Tetragonal HfPdGe2 from first principles

This crystal was derived from PtSi (Pnma) by replacing Si by Ge, then replacing Pt by Hf, then making a 1 + 1 superlattice of Hf and Pd (11-20) planes.

Structure relaxed by r2SCAN in the program VASP. Relaxed separately: PBE (GPAW) and the machine-learned potential PET-MAD-S 1.6.

Computing times, on virtual CPUs of a shared server
Method | k-points | One run
r2SCAN (VASP) | 11×6×6 | not given
r2SCAN (GPAW) | 11×6×6 | 6.9 min on 8 CPUs
PBE (GPAW) | 11×6×6 | 3.2 min on 6 CPUs
SCAN (VASP) | 11×6×6 | not given
PET-MAD-S 1.6 | n/a | under 1 s on 1 CPU
One run is the wall time to compute the 8-atom cell from scratch, at fixed geometry with those k-points, plus any analysis of its bands, orbitals and charges, which differs between methods.

The cell's proportions changed by 75% as it relaxed. The density of states is a broadened average over interpolated bands, and can be 20% or more from the value at the Fermi level itself.

Method | Formation energy (eV/atom) | Volume per atom (Å³) | Bulk modulus (GPa) | Density of states within 0.4 eV of E_F (states/eV per atom)
r2SCAN | −0.432 | 16.60 | n/a | 0.45
PBE | −0.455 | 17.05 | n/a | 0.50
PET-MAD-S 1.6 | −0.471 | 16.39 | 112 | n/a

It has no band gap in r2SCAN.

At 0 K, PET-MAD-S 1.6 finds no imaginary vibration in a supercell of 32 atoms.

data_HfPdGe2
_symmetry_space_group_name_H-M 'P4/mmm'
_symmetry_Int_Tables_number 123
_cell_length_a 4.218
_cell_length_b 4.218
_cell_length_c 3.732
_cell_angle_alpha 90
_cell_angle_beta 90
_cell_angle_gamma 90
loop_
_atom_site_label
_atom_site_fract_x
_atom_site_fract_y
_atom_site_fract_z
Ge1 0 0.5 0.5
Pd1 0.5 0.5 0
Hf1 0 0 0